Crystal record: YbNbO4 (Cmmm)

This crystal was derived from ErNbO4 (Cmmm; itself made from TiO2 by substitution) by replacing Er by Yb.

PBE: plane-wave DFT (VASP), gave the structure
PBE0: hybrid DFT (VASP), at the PBE geometry
MACE-MPA-0: machine-learned potential, relaxed for itself

Computing times, on virtual CPUs of a shared server
Method | k-points | One run
PBE (VASP) | 5×5×8 | 65 s on 1 CPU
mBJ (VASP) | 5×5×8 | 4.8 min on 1 CPU
PBE0 (VASP) | 3×3×4 | 4.7 min on 2 CPUs
MACE-MPA-0 | n/a | under 1 s on 1 CPU
One run is the wall time to compute the 6-atom cell from scratch, at fixed geometry with those k-points, plus any analysis of its bands, orbitals and charges, which differs between methods.

A machine-learned potential finds that this structure, once disturbed, distorts and gains at least 25 meV per atom. The PBE0 k-mesh misses a band edge, which was reached by a step of 0.23 eV along the PBE bands. PBE: The 4f electrons are frozen in the core as in Yb3+, so there are no 4f levels or moments; without U the 4f levels lie too near the Fermi level. PBE0: The 4f electrons are frozen in the core as in Yb3+, so there are no 4f levels or moments; an open 4f shell can settle in one of several states. PBE (VASP): The Yb_3 pseudopotential probably shares the error of its neighbour Lu_3, which makes bonds to O and F up to about 1% shorter than in all-electron runs with the same functional, and volumes up to 4% smaller.

The crystal is orthorhombic (Cmmm). Its primitive cell in extended XYZ format, in Å:
6
Lattice="3.5372 -3.4325 0 3.5372 3.4325 0 0 0 3.2154" pbc="T T T"
O 3.537 1.479 1.608
O 5.795 0 0
O 1.279 0 0
O 3.537 -1.479 1.608
Nb 0 0 1.608
Yb 3.537 0 0

Method | Band gap (eV) | Formation energy (eV/atom) | Volume per atom (Å³) | Bulk modulus (GPa)
PBE | 2.24 | −3.116 | 13.01 | n/a
PBE0 | 4.48 | n/a | n/a | n/a
MACE-MPA-0 | n/a | −2.643 | 13.98 | 122

In PBE the gap is indirect; the valence edge is mainly O p; the conduction edge is mainly Nb d. All-electron PBEsol in the program FLEUR disagrees on the band gap, giving 0.00 eV.

At 0 K, MACE-MPA-0 finds it unstable, with imaginary vibration at the zone centre (down to 186i cm⁻¹).